Relaxed structures from a DFT study of interstitial Ru in Y3Al5O12 (Ia-3d)

They can include metastable forms and reference structures, such as a clean host or a free molecule. Learned potentials proposed many of the starting structures, and made any amorphous part.

A periodic cell (Al20O48RuY12, charge +6, net moment 2 μB), relaxed in HSE06:
81
Lattice="6.0052 6.0052 -6.0052 6.0052 6.0052 6.0052 6.0052 -6.0052 -6.0052" pbc="T T T"
O 11.626 0.884 -9.959
O 13.151 2.188 -8.564
O 11.025 3.426 -8.567
O 9.419 1.307 -8.334
Ru 11.182 1.476 -8.332
Al 12.709 3.718 -7.808
O 8.402 3.358 -7.257
O 7.761 -0.333 -6.599
O 11.491 1.675 -6.558
O 6.57 -4.235 -6.399
O 12.691 4.284 -6.223
Al 9.036 4.503 -6.061
Al 8.964 -1.442 -5.947
Y 8.837 1.52 -5.887
Y 15.077 4.529 -5.878
Al 11.989 6.001 -5.925
O 6.589 1.812 -5.58
O 10.226 -0.323 -5.415
O 7.795 5.652 -5.433
O 13.817 6.445 -5.392
O 8.407 -2.666 -4.801
O 14.349 2.561 -4.833
O 9.635 3.351 -4.84
Y 6.09 -2.881 -4.684
Y 11.95 3.011 -4.575
Al 6.112 3.086 -4.49
O 6.291 -0.619 -4.25
O 12.37 0.593 -4.247
O 11.653 5.413 -4.2
O 8.638 1.17 -3.606
O 15.195 4.72 -3.626
O 9.39 7.188 -3.625
O 13.167 8.417 -3.366
O 7.324 3.599 -3.317
O 4.888 2.773 -3.209
Al 7.462 0.015 -3.114
Y 4.468 0.126 -3.06
Al 14.663 2.901 -3.1
Y 7.657 5.862 -3.074
Al 9.103 8.919 -3.057
Y 10.532 0.006 -3.049
Al 9.113 2.997 -3.013
Al 10.549 6.01 -2.986
Y 13.473 6.031 -3.041
O 10.794 2.303 -2.713
O 13.082 3.597 -2.688
Al 4.446 4.437 -2.533
O 8.226 -1.433 -2.415
O 2.617 1.245 -2.404
O 9.458 4.763 -2.405
O 6.362 0.505 -1.831
O 5.597 5.54 -1.844
O 11.646 6.671 -1.786
Al 11.919 2.965 -1.553
Y 11.958 8.999 -1.485
Y 6.436 2.663 -1.39
O 3.565 3.556 -1.272
O 8.588 2.594 -1.197
O 9.569 8.689 -1.232
O 4.232 -0.371 -0.665
O 10.272 0.327 -0.587
O 7.796 6.278 -0.636
O 11.38 4.224 -0.433
Al 8.964 7.489 -0.072
Y 3.032 1.491 -0.026
Y 9.088 4.518 -0.02
Al 11.964 6.041 -0.047
Al 9.121 1.492 0.086
Al 6.084 5.875 0.088
O 6.623 4.13 0.325
O 5.359 1.767 0.359
O 11.465 10.302 0.431
O 10.219 6.436 0.608
O 9.632 2.68 1.301
Al 5.939 2.992 1.499
O 8.705 4.855 2.4
O 4.746 3.652 2.627
Al 8.804 3.134 2.934
Al 7.505 6.017 2.964
O 6.385 5.355 4.133
Al 6.079 5.963 5.813

A periodic cell (Al20O48RuY12, charge +5, net moment 3 μB), relaxed in HSE06:
81
Lattice="6.0052 6.0052 -6.0052 6.0052 6.0052 6.0052 6.0052 -6.0052 -6.0052" pbc="T T T"
O 11.574 0.792 -10.141
Al 10.868 -0.786 -9.678
O 13.14 2.21 -8.576
O 9.433 1.324 -8.354
Ru 11.256 1.5 -8.257
Al 12.676 3.791 -7.875
O 8.402 3.37 -7.246
O 7.796 -0.363 -6.603
O 6.595 -4.202 -6.43
O 11.348 1.672 -6.433
O 12.661 4.261 -6.255
Al 9.028 -1.509 -6.035
Al 9.031 4.501 -6.032
Y 8.917 1.497 -5.92
Y 14.94 4.499 -5.937
Al 11.991 6.028 -5.929
O 6.609 1.815 -5.651
O 10.241 -0.377 -5.405
O 7.785 5.656 -5.417
O 13.805 6.411 -5.379
O 5.399 4.395 -5.228
O 8.414 -2.663 -4.789
O 14.382 2.587 -4.802
O 9.599 3.357 -4.8
Y 6.063 -2.902 -4.71
Y 12.005 3.006 -4.535
Al 6.089 2.925 -4.447
O 6.307 -0.613 -4.245
O 12.36 0.579 -4.18
O 11.682 5.387 -4.191
O 15.257 4.737 -3.656
O 8.648 1.181 -3.615
O 9.425 7.195 -3.598
O 13.181 8.418 -3.359
O 4.812 2.441 -3.345
O 7.241 3.606 -3.308
Y 4.449 0.137 -3.077
Al 7.444 0.071 -3.095
Y 7.706 5.895 -3.066
Al 9.127 8.934 -3.072
Y 10.517 0.01 -3.018
Al 9.063 2.985 -2.981
Al 14.932 2.969 -2.989
Al 10.583 5.995 -2.985
Y 13.537 5.991 -3.002
O 10.797 2.336 -2.68
O 13.194 3.61 -2.681
O 5.018 -2.556 -2.586
O 8.231 -1.397 -2.404
O 2.605 1.221 -2.38
O 9.45 4.771 -2.393
O 5.583 5.555 -2.02
O 6.342 0.545 -1.814
O 11.681 6.662 -1.795
Al 11.986 3.003 -1.581
Y 6.073 2.853 -1.453
Y 12.02 8.987 -1.518
O 8.444 2.607 -1.214
O 3.628 3.37 -1.239
O 9.591 8.696 -1.225
O 4.236 -0.377 -0.63
O 10.228 0.303 -0.588
O 7.75 6.322 -0.614
O 11.396 4.227 -0.449
Al 11.982 6.013 -0.062
Y 3.04 1.496 -0.044
Al 9.041 1.502 0.03
Y 9.031 4.499 -0.031
Al 8.972 7.497 -0.039
Al 6.057 5.904 0.147
O 6.59 4.17 0.327
O 5.377 1.771 0.39
O 10.215 6.39 0.557
O 9.615 2.678 1.25
Al 5.968 2.999 1.499
O 8.673 4.827 2.41
O 4.776 3.658 2.643
Al 8.854 3.094 2.943
Al 7.501 5.999 3.033
O 6.358 5.339 4.225
Al 6.069 6.068 5.878

A periodic cell (Al20O48RuY12, charge +4, net moment 2 μB), relaxed in HSE06:
81
Lattice="6.0052 6.0052 -6.0052 6.0052 6.0052 6.0052 6.0052 -6.0052 -6.0052" pbc="T T T"
O 11.595 0.597 -10.203
Al 10.457 0.001 -8.998
O 13.239 2.451 -8.674
O 9.298 1.198 -8.397
Al 12.015 3.025 -7.514
O 8.359 3.392 -7.238
O 6.597 -4.219 -6.363
O 7.788 -0.394 -6.395
O 11.404 1.767 -6.378
O 12.588 4.236 -6.373
Al 9.114 -1.56 -6.225
Y 9.051 1.585 -6.139
Al 8.953 4.509 -6.011
Al 6.029 5.972 -5.985
Al 11.88 5.998 -5.989
Y 15.063 4.449 -5.908
O 6.584 1.753 -5.669
O 13.805 6.36 -5.58
O 7.767 5.632 -5.357
O 10.002 -0.392 -5.193
O 8.386 -2.502 -4.808
O 14.359 2.61 -4.804
O 9.583 3.357 -4.829
Y 5.899 -3.095 -4.498
Al 6.013 2.969 -4.509
Y 12.016 3.018 -4.521
O 6.286 -0.678 -4.254
Ru 8.094 -0.584 -4.287
O 12.383 0.582 -4.233
O 11.608 5.397 -4.24
O 8.537 1.219 -3.558
O 15.327 4.808 -3.63
O 9.326 7.18 -3.619
O 4.757 2.394 -3.423
O 13.2 8.408 -3.405
O 7.201 3.585 -3.322
Al 9.031 3.086 -3.077
Y 13.457 6.041 -3.118
Y 4.498 0.012 -2.988
Y 7.455 5.978 -3.001
Al 10.473 5.975 -3.019
Al 9.045 8.861 -2.955
Y 10.673 0.06 -2.909
O 10.78 2.4 -2.661
O 4.765 -2.417 -2.623
O 13.218 3.638 -2.626
O 8.555 -0.945 -2.404
O 2.629 1.199 -2.41
O 9.343 4.766 -2.379
Al 7.876 0.71 -1.947
O 11.641 6.587 -1.838
O 6.198 0.704 -1.72
O 5.517 5.409 -1.72
Y 5.873 3.041 -1.503
Al 12.005 3.009 -1.507
Y 12.018 9.013 -1.501
O 8.398 2.347 -1.261
O 3.62 3.278 -1.302
O 9.579 8.663 -1.202
O 7.798 6.359 -0.655
O 4.141 -0.365 -0.61
O 10.238 0.342 -0.605
O 11.36 4.206 -0.375
Al 11.868 6.03 -0.101
Y 2.958 1.448 -0.027
Y 8.995 4.506 0.007
Al 6.098 6.042 -0.013
Al 8.977 7.499 -0.011
Al 9.127 1.474 0.142
O 6.56 4.227 0.348
O 5.307 1.811 0.407
O 11.417 10.208 0.369
O 10.176 6.352 0.577
O 9.62 2.669 1.246
Al 5.95 3.022 1.509
O 8.651 4.789 2.356
O 4.727 3.617 2.675
Al 8.971 8.958 2.945
Al 8.972 3.045 3.01
Al 7.54 5.987 2.979
O 6.42 5.395 4.221

A periodic cell (Al20O48RuY12, charge +3, net moment 1 μB), relaxed in HSE06:
81
Lattice="6.0052 6.0052 -6.0052 6.0052 6.0052 6.0052 6.0052 -6.0052 -6.0052" pbc="T T T"
O 11.611 0.63 -10.271
Al 10.884 -0.914 -9.716
O 13.185 2.32 -8.619
Ru 11.182 1.365 -8.437
O 9.272 1.262 -8.346
Al 12.183 3.247 -7.47
O 8.369 3.403 -7.207
O 7.785 -0.383 -6.589
O 11.459 1.836 -6.498
O 6.629 -4.174 -6.386
O 12.673 4.321 -6.28
Al 9.042 -1.491 -6.048
Y 8.935 1.503 -5.976
Al 9.031 4.517 -6.01
Y 14.922 4.511 -6.045
O 6.628 1.777 -5.681
O 10.266 -0.325 -5.487
O 7.808 5.67 -5.409
O 13.806 6.433 -5.391
O 5.403 4.298 -5.31
O 8.436 -2.619 -4.793
O 14.345 2.591 -4.825
O 9.638 3.358 -4.805
Y 6.081 -2.883 -4.582
Al 6.114 2.872 -4.472
Y 11.995 3.034 -4.473
O 6.332 -0.601 -4.206
O 12.359 0.605 -4.198
O 11.671 5.418 -4.209
O 15.24 4.708 -3.717
O 8.635 1.194 -3.623
O 9.416 7.232 -3.599
O 4.809 2.465 -3.366
O 7.272 3.577 -3.361
O 13.186 8.443 -3.359
Al 7.489 0.006 -3.011
Y 10.484 -0.005 -3
Y 4.485 0.089 -3.024
Al 9.052 2.98 -2.989
Al 14.928 2.966 -3.011
Y 7.664 5.93 -3.039
Al 10.567 6.025 -2.997
Y 13.559 6 -2.998
O 13.185 3.608 -2.654
O 4.83 -2.556 -2.606
O 10.802 2.363 -2.641
O 8.567 -1.253 -2.402
O 2.62 1.217 -2.402
O 9.441 4.788 -2.405
O 5.61 5.343 -2.085
O 6.361 0.624 -1.8
O 11.678 6.643 -1.792
Y 6.061 2.938 -1.477
Al 11.991 3.015 -1.517
Y 12.02 9.002 -1.519
O 8.444 2.635 -1.208
O 3.606 3.364 -1.249
O 9.627 8.67 -1.211
O 4.242 -0.367 -0.63
O 10.238 0.33 -0.588
O 7.769 6.34 -0.631
O 11.391 4.233 -0.392
Al 12.072 0.088 -0.091
Al 6.011 0.07 0.046
Y 3.039 1.523 -0.014
Al 9.047 1.514 0.026
Y 9.038 4.498 -0.005
Al 12 6.002 -0.04
Al 8.992 7.5 -0.028
Al 6.064 5.972 0.102
O 6.599 4.215 0.334
O 5.384 1.814 0.375
O 10.22 6.391 0.59
O 9.621 2.671 1.238
Al 5.988 3.027 1.498
O 8.665 4.819 2.416
O 4.798 3.657 2.639
Al 3.069 3.004 2.975
Al 8.906 3.057 2.99
Al 7.496 6.003 3.016
O 6.359 5.38 4.231

A periodic cell (Al20O48RuY12, charge +2), relaxed in HSE06:
81
Lattice="6.0052 6.0052 -6.0052 6.0052 6.0052 6.0052 6.0052 -6.0052 -6.0052" pbc="T T T"
O 11.621 0.632 -10.33
Al 10.866 -0.854 -9.734
O 13.222 2.349 -8.599
Ru 11.235 1.349 -8.419
O 9.234 1.263 -8.334
Al 12.165 3.209 -7.44
O 8.365 3.422 -7.209
O 7.784 -0.39 -6.578
O 6.637 -4.171 -6.4
O 11.432 1.86 -6.405
O 12.674 4.326 -6.289
Y 14.918 4.508 -6.051
Al 9.039 -1.494 -6.042
Y 8.981 1.507 -6.029
Al 9.029 4.521 -6.009
O 6.63 1.777 -5.687
O 10.274 -0.342 -5.488
O 7.812 5.672 -5.418
O 13.806 6.435 -5.396
O 5.388 4.291 -5.311
O 8.434 -2.623 -4.793
O 14.346 2.588 -4.825
O 9.627 3.374 -4.799
Y 6.06 -2.923 -4.548
Al 6.099 2.867 -4.475
Y 11.983 3.043 -4.471
O 6.336 -0.605 -4.205
O 12.368 0.596 -4.177
O 11.666 5.425 -4.215
O 15.24 4.7 -3.725
O 8.644 1.19 -3.625
O 9.419 7.233 -3.601
O 4.804 2.428 -3.368
O 7.276 3.557 -3.379
O 13.175 8.459 -3.369
Y 7.632 5.944 -3.055
Al 7.495 0.006 -3.014
Y 10.484 -0.001 -3.001
Y 4.491 0.05 -3.011
Al 9.042 2.982 -3.001
Al 14.935 2.956 -3.018
Al 10.564 6.024 -2.996
Y 13.573 6.009 -2.992
O 4.835 -2.55 -2.594
O 10.797 2.376 -2.636
O 13.194 3.605 -2.648
O 8.584 -1.243 -2.403
O 2.625 1.205 -2.398
O 9.427 4.796 -2.404
O 5.634 5.3 -2.12
O 6.369 0.626 -1.8
O 11.678 6.635 -1.788
Y 6.05 2.972 -1.492
Al 11.994 3.023 -1.515
Y 12.023 9.004 -1.52
O 3.599 3.364 -1.252
O 8.436 2.641 -1.213
O 9.641 8.669 -1.205
O 4.246 -0.363 -0.623
O 10.227 0.332 -0.609
O 7.769 6.352 -0.626
O 11.391 4.226 -0.378
Al 12.067 0.097 -0.086
Al 6.015 0.076 0.041
Y 3.037 1.522 -0.013
Al 9.042 1.515 0.014
Y 9.03 4.501 -0.002
Al 12.008 5.997 -0.03
Al 8.999 7.5 -0.025
Al 6.063 6.015 0.106
O 6.595 4.238 0.332
O 5.386 1.826 0.364
O 10.22 6.385 0.59
O 9.617 2.669 1.225
Al 5.982 3.044 1.49
O 8.663 4.798 2.419
O 4.79 3.658 2.635
Al 3.054 3.004 2.982
Al 8.927 3.014 2.997
Al 7.504 5.986 3.026
O 6.357 5.377 4.241

A periodic cell (Al20O48RuY12, charge +1, net moment 1 μB), relaxed in HSE06:
81
Lattice="6.0052 6.0052 -6.0052 6.0052 6.0052 6.0052 6.0052 -6.0052 -6.0052" pbc="T T T"
Al 11.998 0.021 -11.971
O 11.738 0.746 -10.233
Al 10.523 0.354 -9.038
O 13.243 2.417 -8.63
O 9.327 1.355 -8.283
Al 12.027 2.987 -7.496
O 8.345 3.424 -7.206
O 7.787 -0.422 -6.687
O 6.601 -4.22 -6.413
O 11.413 1.774 -6.361
O 12.602 4.175 -6.324
Al 9.017 -1.53 -6.106
Y 9.017 1.467 -6.036
Al 8.986 4.492 -5.987
Y 14.896 4.518 -6.017
Al 11.969 5.963 -5.976
O 6.731 1.727 -5.742
O 10.205 -0.409 -5.441
O 5.369 4.109 -5.353
O 7.773 5.626 -5.384
O 13.688 6.438 -5.447
O 8.445 -2.66 -4.864
O 14.296 2.554 -4.758
O 9.61 3.337 -4.802
Y 6.06 -2.979 -4.51
Al 6.33 2.826 -4.48
Y 11.889 3 -4.525
O 6.382 -0.639 -4.239
O 12.338 0.512 -4.184
O 11.611 5.392 -4.201
O 15.329 5.394 -3.895
O 8.599 1.194 -3.6
O 9.349 7.2 -3.589
Ru 4.442 3.823 -3.374
O 13.166 8.422 -3.351
O 5.281 1.982 -3.337
O 7.372 3.619 -3.328
Y 4.518 -0.104 -2.98
Al 7.494 -0.047 -3.009
Y 10.462 -0.037 -2.998
Al 9.06 2.984 -2.973
Y 7.504 5.96 -2.974
Al 10.493 5.999 -2.981
Y 13.459 6.122 -3.027
Al 9.005 8.989 -2.997
Al 14.522 2.687 -2.935
O 4.811 -2.41 -2.625
O 10.762 2.322 -2.637
O 13.067 3.603 -2.641
O 8.631 -1.246 -2.402
O 9.417 4.768 -2.357
O 2.554 1.045 -2.341
O 5.561 5.52 -1.853
O 11.604 6.626 -1.773
O 6.404 0.439 -1.721
Y 6.218 2.758 -1.467
Al 11.896 2.98 -1.478
Y 11.95 8.993 -1.47
O 3.562 3.341 -1.414
O 8.477 2.589 -1.18
O 9.592 8.655 -1.161
O 4.2 -0.397 -0.584
O 10.209 0.302 -0.56
O 7.781 6.332 -0.603
O 11.36 4.199 -0.347
Y 3.003 1.452 0.041
Y 9.009 4.485 0.024
Al 5.984 5.967 -0.013
Al 12.007 5.97 -0.023
Al 8.988 7.475 0.009
Al 9.022 1.457 0.07
O 6.59 4.165 0.323
O 5.323 1.777 0.374
O 10.214 6.361 0.613
O 9.612 2.595 1.271
Al 5.953 2.999 1.495
O 8.619 4.745 2.38
O 4.764 3.593 2.649
Al 8.971 3.038 3.038
Al 7.427 5.848 3.03
O 6.293 5.314 4.283

A periodic cell (Al20O48RuY12), relaxed in HSE06:
81
Lattice="6.0052 6.0052 -6.0052 6.0052 6.0052 6.0052 6.0052 -6.0052 -6.0052" pbc="T T T"
O 11.488 0.66 -10.35
Al 10.498 0.029 -9.04
Al 9.008 3.002 -9.004
O 13.277 2.564 -8.643
O 9.366 1.235 -8.417
Al 12.008 3.028 -7.523
O 8.411 3.379 -7.234
O 7.809 -0.337 -6.643
O 6.566 -4.19 -6.468
O 11.416 1.806 -6.39
O 12.61 4.231 -6.382
Al 9.033 -1.459 -6.048
Y 9 1.522 -6.026
Al 9.013 4.52 -6.03
Y 15.012 4.522 -6.023
Al 12.013 6.001 -6.005
Al 11.955 0.018 -5.931
O 6.614 1.802 -5.671
O 7.743 5.64 -5.567
O 10.207 -0.324 -5.377
O 13.804 6.386 -5.418
O 8.45 -2.54 -4.817
O 14.408 2.669 -4.804
O 9.604 3.387 -4.808
Y 6.019 -2.928 -4.547
Al 5.983 2.988 -4.533
Y 12.02 3.023 -4.524
O 6.373 -0.567 -4.229
O 12.364 0.627 -4.202
O 11.655 5.415 -4.238
Ru 7.508 6.952 -3.95
O 9.533 7.347 -3.663
O 8.658 1.2 -3.629
O 15.368 4.813 -3.628
O 4.776 2.397 -3.387
O 7.224 3.438 -3.373
O 13.222 8.421 -3.383
Al 9.061 -2.923 -3.026
Y 4.504 0.004 -3.007
Al 7.517 0.003 -3.019
Y 10.511 0.01 -3.012
Al 9.067 2.929 -3.02
Al 15.001 3.031 -3.029
Al 10.524 6.038 -3.032
Y 13.513 6.024 -3.021
O 4.789 -2.383 -2.653
O 10.815 2.375 -2.679
O 13.212 3.641 -2.665
O 8.661 -1.178 -2.389
O 2.637 1.227 -2.434
O 9.562 4.721 -2.365
Y 7.509 5.381 -2.378
O 6.375 0.603 -1.803
O 11.658 6.631 -1.81
O 5.455 5.367 -1.718
Y 5.945 2.885 -1.487
Al 11.987 3.046 -1.543
Y 12.014 9.026 -1.518
O 8.424 2.67 -1.213
O 3.598 3.377 -1.244
O 9.63 8.654 -1.215
O 10.191 0.375 -0.668
O 4.222 -0.349 -0.62
O 11.417 4.248 -0.375
O 7.791 6.377 -0.434
Al 11.96 0.024 -0.08
Y 2.99 1.543 -0.073
Al 9.01 1.511 -0.014
Al 12.025 6.032 -0.028
Al 9.033 7.536 0.015
Y 9.072 4.491 0.118
O 6.592 4.216 0.333
O 5.422 1.79 0.357
O 11.39 10.222 0.354
O 10.241 6.391 0.606
O 9.592 2.646 1.213
Al 6.006 3.016 1.492
O 8.64 4.805 2.4
O 4.825 3.67 2.628
Al 7.499 6.022 3
O 6.355 5.391 4.18

A periodic cell (Al20O48RuY12, charge +6, net moment 2 μB), relaxed in DD-RSH-CAM:
81
Lattice="6.0052 6.0052 -6.0052 6.0052 6.0052 6.0052 6.0052 -6.0052 -6.0052" pbc="T T T"
O 11.643 0.925 -9.92
O 11.078 3.414 -8.566
O 13.164 2.161 -8.54
O 9.425 1.332 -8.324
Ru 11.172 1.489 -8.323
Al 12.742 3.679 -7.79
O 9.547 -2.446 -7.268
O 8.401 3.37 -7.263
O 7.756 -0.333 -6.575
O 11.506 1.655 -6.569
O 6.555 -4.231 -6.402
O 12.694 4.289 -6.228
Al 9.029 4.506 -6.067
Al 8.962 -1.44 -5.942
Y 8.823 1.521 -5.883
Y 15.091 4.53 -5.856
Al 11.993 5.998 -5.928
O 6.577 1.827 -5.581
O 7.796 5.662 -5.452
O 10.218 -0.324 -5.418
O 13.833 6.438 -5.392
O 8.419 -2.672 -4.803
O 14.356 2.56 -4.836
O 9.625 3.351 -4.849
Y 6.117 -2.864 -4.681
Y 11.937 3.021 -4.584
Al 6.127 3.105 -4.486
O 6.285 -0.597 -4.257
O 12.367 0.582 -4.259
O 11.66 5.428 -4.202
O 8.63 1.154 -3.596
O 15.181 4.69 -3.6
O 9.401 7.187 -3.614
O 13.146 8.425 -3.368
O 7.352 3.594 -3.324
O 4.929 2.813 -3.193
Al 7.452 0.003 -3.11
Y 10.531 0.011 -3.072
Y 4.468 0.112 -3.055
Al 14.632 2.904 -3.109
Y 7.661 5.869 -3.062
Al 9.108 8.909 -3.054
Al 9.116 3.002 -3.016
Al 10.554 6.009 -2.988
Y 13.473 6.03 -3.042
O 10.786 2.313 -2.722
O 13.061 3.574 -2.697
Al 4.432 4.421 -2.508
O 8.197 -1.456 -2.435
O 2.62 1.249 -2.431
O 9.467 4.766 -2.418
O 5.574 5.549 -1.863
O 6.361 0.503 -1.836
O 11.652 6.654 -1.786
Al 11.907 2.96 -1.555
Y 11.948 8.995 -1.485
Y 6.458 2.655 -1.398
O 8.606 2.595 -1.191
O 9.558 8.69 -1.227
O 4.23 -0.369 -0.65
O 10.277 0.329 -0.564
O 7.801 6.264 -0.617
O 11.385 4.215 -0.429
Al 8.96 7.485 -0.071
Y 3.042 1.493 -0.031
Y 9.097 4.516 -0.02
Al 11.962 6.046 -0.043
Al 9.126 1.493 0.092
Al 6.081 5.873 0.079
O 6.597 4.129 0.32
O 5.38 1.762 0.352
O 11.488 10.306 0.42
O 10.215 6.433 0.593
O 9.602 2.683 1.313
Al 5.927 2.992 1.491
O 8.697 4.855 2.413
O 4.74 3.637 2.627
Al 8.761 3.138 2.926
Al 7.504 6.024 2.951
O 6.38 5.377 4.114
Al 6.087 5.965 5.783

A periodic cell (Al20O48RuY12, charge +5, net moment 3 μB), relaxed in DD-RSH-CAM:
81
Lattice="6.0052 6.0052 -6.0052 6.0052 6.0052 6.0052 6.0052 -6.0052 -6.0052" pbc="T T T"
O 11.562 0.811 -10.132
Al 10.856 -0.76 -9.687
O 13.132 2.19 -8.563
O 9.443 1.343 -8.354
Ru 11.255 1.5 -8.255
Al 12.686 3.765 -7.863
O 8.407 3.376 -7.244
O 7.799 -0.36 -6.589
O 6.579 -4.197 -6.433
O 11.349 1.653 -6.443
O 12.66 4.264 -6.258
Al 9.027 -1.51 -6.031
Al 9.027 4.502 -6.031
Y 8.909 1.497 -5.912
Y 14.936 4.499 -5.933
Al 11.993 6.027 -5.928
O 6.592 1.83 -5.651
O 10.24 -0.383 -5.41
O 7.783 5.662 -5.43
O 13.81 6.411 -5.39
O 5.41 4.416 -5.201
O 8.426 -2.669 -4.788
O 14.393 2.587 -4.806
O 9.584 3.354 -4.803
Y 6.075 -2.893 -4.713
Y 12.004 3.01 -4.541
Al 6.086 2.938 -4.441
O 6.304 -0.596 -4.252
O 12.361 0.563 -4.174
O 11.69 5.4 -4.189
O 15.261 4.734 -3.656
O 8.647 1.165 -3.598
O 9.428 7.189 -3.583
O 13.175 8.434 -3.36
O 4.818 2.449 -3.34
O 7.247 3.589 -3.305
Y 4.452 0.149 -3.089
Al 7.439 0.058 -3.092
Y 7.709 5.885 -3.078
Al 9.133 8.925 -3.072
Y 10.524 0.014 -3.021
Al 9.065 2.982 -2.981
Al 14.931 2.97 -2.99
Al 10.586 5.992 -2.986
Y 13.542 5.987 -3.001
O 10.8 2.35 -2.687
O 13.191 3.598 -2.689
O 5.047 -2.574 -2.587
O 8.204 -1.417 -2.414
O 2.608 1.221 -2.396
O 9.452 4.772 -2.408
O 5.584 5.574 -2.048
O 6.338 0.537 -1.821
O 11.688 6.647 -1.798
Al 11.987 3.005 -1.585
Y 6.086 2.842 -1.456
Y 12.023 8.982 -1.524
O 8.46 2.608 -1.212
O 3.603 3.368 -1.237
O 9.576 8.693 -1.225
O 4.233 -0.375 -0.605
O 10.227 0.305 -0.573
O 7.75 6.314 -0.594
O 11.41 4.226 -0.451
Al 12.075 0.073 -0.134
Al 11.982 6.017 -0.063
Y 3.045 1.496 -0.048
Al 9.041 1.505 0.034
Y 9.035 4.499 -0.036
Al 8.968 7.494 -0.039
Al 6.057 5.902 0.16
O 6.569 4.169 0.324
O 5.393 1.77 0.387
O 10.213 6.388 0.541
O 9.595 2.686 1.25
Al 5.965 2.999 1.495
O 8.676 4.829 2.431
O 4.776 3.641 2.645
Al 8.84 3.096 2.943
Al 7.505 5.999 3.036
O 6.356 5.356 4.225

A periodic cell (Al20O48RuY12, charge +4, net moment 2 μB), relaxed in DD-RSH-CAM:
81
Lattice="6.0052 6.0052 -6.0052 6.0052 6.0052 6.0052 6.0052 -6.0052 -6.0052" pbc="T T T"
O 11.602 0.584 -10.197
Al 10.46 0.001 -8.996
O 13.241 2.463 -8.672
O 9.298 1.194 -8.407
Al 12.016 3.023 -7.515
O 8.375 3.39 -7.24
O 6.588 -4.215 -6.364
O 7.79 -0.39 -6.365
O 11.42 1.765 -6.376
O 12.563 4.233 -6.373
Al 9.102 -1.561 -6.204
Y 9.064 1.584 -6.15
Al 8.954 4.51 -6.016
Al 6.032 5.973 -5.986
Al 11.877 5.999 -5.991
Y 15.076 4.453 -5.904
O 6.561 1.756 -5.672
O 13.814 6.355 -5.6
O 7.769 5.634 -5.376
O 9.975 -0.394 -5.176
O 8.385 -2.488 -4.796
O 14.377 2.614 -4.804
O 9.567 3.354 -4.836
Y 5.894 -3.1 -4.499
Al 6.01 2.968 -4.509
Y 12.021 3.018 -4.523
O 6.284 -0.675 -4.261
Ru 8.082 -0.578 -4.278
O 12.387 0.567 -4.232
O 11.612 5.414 -4.243
O 8.522 1.221 -3.558
O 15.326 4.815 -3.62
O 9.326 7.17 -3.604
O 4.758 2.411 -3.417
O 13.199 8.421 -3.404
O 7.197 3.574 -3.323
Al 9.027 3.083 -3.089
Y 13.456 6.046 -3.126
Y 4.505 0.011 -2.987
Y 7.458 5.969 -3.005
Al 10.477 5.968 -3.02
Y 10.675 0.071 -2.903
Al 9.049 8.841 -2.948
O 10.781 2.408 -2.668
O 4.767 -2.437 -2.626
O 13.214 3.621 -2.632
O 8.558 -0.913 -2.406
O 2.637 1.197 -2.423
O 9.343 4.76 -2.399
Al 7.866 0.722 -1.954
O 11.645 6.564 -1.84
O 6.197 0.707 -1.712
O 5.523 5.424 -1.719
Y 5.859 3.049 -1.5
Al 12.002 3.008 -1.511
Y 12.024 9.015 -1.5
O 8.409 2.33 -1.269
O 3.601 3.289 -1.291
O 9.565 8.663 -1.199
O 4.139 -0.36 -0.598
O 10.249 0.342 -0.587
O 7.806 6.355 -0.641
O 11.367 4.201 -0.38
Al 11.864 6.027 -0.101
Y 2.957 1.447 -0.03
Y 9.003 4.506 0.006
Al 6.115 6.044 -0.013
Al 8.979 7.501 -0.009
Al 9.127 1.471 0.131
O 5.315 1.816 0.406
O 6.544 4.228 0.35
O 11.432 10.207 0.367
O 10.174 6.35 0.56
O 9.606 2.663 1.237
Al 5.947 3.022 1.511
O 8.659 4.791 2.368
O 4.725 3.594 2.681
Al 8.971 8.959 2.948
Al 8.973 3.045 3.006
Al 7.544 5.987 2.978
O 6.422 5.409 4.215
